Relaxed structures: CdZn7O8

In CdZn7O8, one O atom in 16 (site 1 of 5) was replaced by N or F. All runs used one cell of 32 atoms, in which the atoms and the lattice relaxed.

CdZn7O8 (Pmm2), relaxed in HSE06:
{"group": "Pmm2", "cell": {"a": 3.266, "b": 13.157, "c": 4.617}, "sites": [["Cd", "1a", 0, 0, 0.0069], ["O", "1c", 0.5, 0, 0.6951], ["O", "1d", 0.5, 0.5, 0.7547], ["O", "2g", 0, 0.1393, 0.2592], ["O", "2g", 0, 0.3789, 0.2558], ["O", "2h", 0.5, 0.2553, 0.755], ["Zn", "1b", 0, 0.5, 0.0007], ["Zn", "2g", 0, 0.2579, 0.9999], ["Zn", "2h", 0.5, 0.1337, 0.5002], ["Zn", "2h", 0.5, 0.3778, 0.5013]]}

N substituting for O (site 1 of 5) in CdZn7O8 (Pmm2), 1 in 16, spin-polarized, relaxed in r2SCAN:
32
Lattice="-3.2593 0.0081 -4.5609 3.2593 0.0081 -4.5609 0 -13.1912 0.0229" pbc="T T T"
Cd -0.002 0.003 -9.084
O -0.004 -11.326 -7.935
O 0 -8.174 -7.948
O 0.02 -4.986 -7.933
O 0.017 -1.842 -7.928
Zn 1.63 -4.959 -6.756
Zn 1.63 -1.762 -6.763
O 1.63 -13.149 -5.966
O -1.63 0.006 -5.982
O -1.63 -9.807 -5.673
O 1.63 -9.804 -5.673
O -1.63 -6.58 -5.675
O 1.63 -6.611 -5.66
O -1.63 -3.364 -5.669
N 1.63 -3.342 -5.651
Zn 0.002 -9.774 -4.557
Zn 0.004 -3.407 -4.568
Zn -3.254 -6.585 -4.544
Zn -0.006 -6.585 -4.544
Cd 0.002 -0.005 -4.523
O 0.004 -11.334 -3.374
O 0 -8.183 -3.387
O -0.02 -4.994 -3.372
O -0.017 -1.85 -3.367
Zn -1.63 -11.405 -2.275
Zn 1.63 -11.424 -2.262
Zn -1.63 -8.206 -2.27
Zn 1.63 -8.202 -2.266
Zn 1.63 -4.979 -2.275
Zn 1.63 -1.775 -2.281
Zn -0.002 -9.782 0.004
Zn -0.004 -3.415 -0.008

N substituting for O (site 1 of 5) in CdZn7O8 (Pmm2), 1 in 16, spin-polarized, relaxed in PBEsol (doubtful):
32
Lattice="-3.2451 0.0062 -4.5776 3.2451 0.0062 -4.5776 0 -13.1321 0.0175" pbc="T T T"
Zn 0 -6.547 -9.145
Cd -0.006 -0.004 -9.118
O -0.005 -11.284 -7.971
O -0.001 -8.143 -7.987
O 0.014 -4.968 -7.966
O 0.014 -1.829 -7.952
Zn -1.623 -4.944 -6.855
Zn -1.623 -1.76 -6.859
Zn 1.623 -4.913 -6.787
Zn 1.623 -1.774 -6.79
O 1.623 -13.102 -5.989
O -1.623 0.004 -5.989
O -1.623 -9.768 -5.702
O 1.623 -9.767 -5.706
O -1.623 -6.553 -5.698
O 1.623 -6.578 -5.696
O -1.623 -3.347 -5.673
N 1.623 -3.333 -5.676
Zn 0.003 -9.736 -4.581
Zn 0 -6.553 -4.567
Zn 0.029 -3.388 -4.58
Zn 3.217 -3.388 -4.58
Cd 0.006 -0.01 -4.54
O 0.005 -11.29 -3.394
O 0.001 -8.149 -3.409
O -0.014 -4.974 -3.388
O -0.014 -1.835 -3.374
Zn -1.623 -11.365 -2.29
Zn 1.623 -11.38 -2.275
Zn -1.623 -8.169 -2.287
Zn 1.623 -8.164 -2.28
Zn -0.003 -9.742 -0.003

N substituting for O (site 1 of 5) in CdZn7O8 (Pmm2), 1 in 16, spin-polarized, relaxed in r2SCAN+D3(BJ)-ATM:
32
Lattice="-3.2516 0.0085 -4.5486 3.2516 0.0085 -4.5486 0 -13.1646 0.0242" pbc="T T T"
Cd -0.002 0.003 -9.058
O -0.004 -11.302 -7.914
O 0 -8.156 -7.926
O 0.021 -4.975 -7.91
O 0.018 -1.838 -7.906
Zn 1.626 -4.947 -6.737
Zn 1.626 -1.76 -6.743
O 1.626 -13.122 -5.951
O -1.626 0.006 -5.968
O -1.626 -9.785 -5.658
O 1.626 -9.783 -5.658
O -1.626 -6.566 -5.66
O -1.626 -3.357 -5.653
O 1.626 -6.596 -5.644
N 1.626 -3.335 -5.634
Zn 0.005 -3.401 -4.555
Zn 0.002 -9.753 -4.544
Zn -3.246 -6.571 -4.532
Zn -0.006 -6.571 -4.532
Cd 0.002 -0.005 -4.509
O 0.004 -11.31 -3.365
O 0 -8.165 -3.378
O -0.021 -4.984 -3.362
O -0.018 -1.847 -3.357
Zn -1.626 -11.381 -2.268
Zn 1.626 -11.4 -2.254
Zn -1.626 -8.189 -2.263
Zn 1.626 -8.185 -2.26
Zn 1.626 -4.969 -2.269
Zn 1.626 -1.772 -2.274
Zn -0.002 -9.762 0.004
Zn -0.005 -3.409 -0.006

F substituting for O (site 1 of 5) in CdZn7O8 (Pmm2), 1 in 16, relaxed in r2SCAN:
32
Lattice="-3.2672 0.0019 -4.6249 3.2672 0.0019 -4.6249 0 -13.2271 0.0056" pbc="T T T"
Cd 0.002 -13.179 -9.193
Zn 0.004 -9.809 -9.238
O 0.001 -8.199 -8.058
O -0.009 -5.029 -8.089
O 0 -11.339 -8.017
O -0.008 -1.867 -8.039
Zn -1.634 -11.441 -6.912
Zn 1.634 -11.414 -6.919
Zn -1.634 -8.248 -6.932
Zn -1.634 -1.732 -6.913
O -1.634 -13.215 -6.037
O 1.634 -13.18 -6.019
O -1.634 -6.614 -5.768
O 1.634 -6.627 -5.762
O -1.634 -3.397 -5.787
F 1.634 -3.419 -5.768
O -1.634 -9.827 -5.741
O 1.634 -9.824 -5.73
Cd -0.002 -13.181 -4.568
Zn -0.004 -9.811 -4.613
Zn -0.002 -6.658 -4.645
Zn -3.139 -3.416 -4.544
Zn -0.128 -3.416 -4.544
O 0.009 -5.031 -3.464
O 0 -11.341 -3.392
O -0.001 -8.201 -3.433
O 0.008 -1.869 -3.414
Zn -1.634 -5.199 -2.423
Zn -1.634 -1.568 -2.419
Zn -1.634 -8.276 -2.312
Zn 1.634 -5.029 -2.312
Zn 0.002 -6.66 -0.02

F substituting for O (site 1 of 5) in CdZn7O8 (Pmm2), 1 in 16, relaxed in PBEsol:
32
Lattice="-3.2626 0.0012 -4.6242 3.2626 0.0012 -4.6242 0 -13.1965 0.0033" pbc="T T T"
Cd 0.004 -13.15 -9.195
Zn 0.004 -9.792 -9.239
O 0.001 -8.185 -8.058
O -0.01 -5.018 -8.088
O 0 -11.321 -8.018
O -0.011 -1.856 -8.04
Zn -1.631 -11.419 -6.915
Zn 1.631 -11.392 -6.92
Zn -1.631 -8.232 -6.932
Zn -1.631 -1.724 -6.912
O -1.631 -13.185 -6.03
O 1.631 -13.15 -6.009
O -1.631 -6.602 -5.768
O 1.631 -6.614 -5.76
O -1.631 -3.386 -5.789
F 1.631 -3.403 -5.769
O -1.631 -9.81 -5.743
O 1.631 -9.806 -5.731
Cd -0.004 -13.151 -4.57
Zn -0.004 -9.793 -4.615
Zn -0.003 -6.644 -4.645
Zn -3.131 -3.406 -4.543
Zn -0.131 -3.406 -4.543
O 0.01 -5.019 -3.464
O 0 -11.322 -3.394
O -0.001 -8.186 -3.434
O 0.011 -1.857 -3.416
Zn -1.631 -5.189 -2.426
Zn -1.631 -1.554 -2.425
Zn -1.631 -8.258 -2.314
Zn 1.631 -5.017 -2.311
Zn 0.003 -6.645 -0.021

F substituting for O (site 1 of 5) in CdZn7O8 (Pmm2), 1 in 16, relaxed in r2SCAN+D3(BJ)-ATM:
32
Lattice="-3.2594 0.0019 -4.6128 3.2594 0.0019 -4.6128 0 -13.1988 0.0055" pbc="T T T"
Cd 0.003 -13.151 -9.165
Zn 0.004 -9.787 -9.212
O -0.009 -5.018 -8.07
O 0 -11.313 -7.994
O 0.001 -8.18 -8.036
O -0.009 -1.865 -8.018
Zn -1.63 -11.415 -6.891
Zn 1.63 -11.39 -6.897
Zn -1.63 -8.231 -6.914
Zn -1.63 -1.728 -6.894
O -1.63 -13.187 -6.02
O 1.63 -13.153 -6.002
O -1.63 -6.6 -5.754
O -1.63 -3.391 -5.775
F 1.63 -3.411 -5.758
O -1.63 -9.805 -5.724
O 1.63 -9.802 -5.713
O 1.63 -6.612 -5.748
Cd -0.003 -13.153 -4.552
Zn -0.004 -9.789 -4.599
Zn -0.002 -6.644 -4.634
Zn -3.134 -3.409 -4.537
Zn -0.126 -3.409 -4.537
O 0.009 -5.02 -3.457
O 0 -11.315 -3.381
O -0.001 -8.182 -3.423
O 0.009 -1.867 -3.405
Zn -1.63 -5.186 -2.419
Zn -1.63 -1.569 -2.409
Zn -1.63 -8.258 -2.306
Zn 1.63 -5.019 -2.309
Zn 0.002 -6.646 -0.022

F substituting for O (site 1 of 5) in CdZn7O8 (Pmm2), 1 in 16, relaxed in HSE06:
32
Lattice="-3.2822 0.0024 -4.647 3.2822 0.0024 -4.647 0 -13.2687 0.007" pbc="T T T"
Cd 0.001 -13.219 -9.251
O -0.001 -11.387 -8.065
O 0.001 -8.231 -8.099
O -0.005 -5.041 -8.118
O -0.006 -1.855 -8.081
Zn -1.641 -11.482 -6.955
Zn -1.641 -8.274 -6.964
Zn -1.641 -5.038 -6.959
Zn -1.641 -1.733 -6.95
O -1.641 -13.256 -6.05
O 1.641 -13.218 -6.036
O -1.641 -9.864 -5.773
O 1.641 -9.862 -5.764
O 1.641 -6.654 -5.786
O -1.641 -6.636 -5.791
O -1.641 -3.398 -5.802
F 1.641 -3.422 -5.783
Zn -0.001 -6.678 -4.661
Cd -0.001 -13.221 -4.604
Zn -3.279 -9.849 -4.639
Zn -0.003 -9.849 -4.639
Zn -3.152 -3.422 -4.553
Zn -0.13 -3.422 -4.553
O -0.001 -8.234 -3.452
O 0.005 -5.044 -3.471
O 0.001 -11.39 -3.418
O 0.006 -1.857 -3.434
Zn -1.641 -5.219 -2.425
Zn -1.641 -1.555 -2.439
Zn -1.641 -11.456 -2.317
Zn -1.641 -8.305 -2.324
Zn 0.001 -6.68 -0.014
